Relaxed structures: CdHgO2

In CdHgO2, every Hg atom was replaced by Mg, Ca or Zn. Each began in the structure of CdHgO2, and the atoms and the lattice relaxed within its symmetry.

CdHgO2 (P4/mmm), unstable to distortion according to a learned potential, relaxed in PBEsol:
{"group": "P4/mmm", "cell": {"a": 3.374, "c": 4.755}, "sites": [["Cd", "1d", 0.5, 0.5, 0.5], ["Hg", "1a", 0, 0, 0], ["O", "1b", 0, 0, 0.5], ["O", "1c", 0.5, 0.5, 0]]}

CaCdO2 (P4/mmm), relaxed in PBEsol:
{"group": "P4/mmm", "cell": {"a": 3.343, "c": 4.716}, "sites": [["Ca", "1a", 0, 0, 0], ["Cd", "1d", 0.5, 0.5, 0.5], ["O", "1b", 0, 0, 0.5], ["O", "1c", 0.5, 0.5, 0]]}
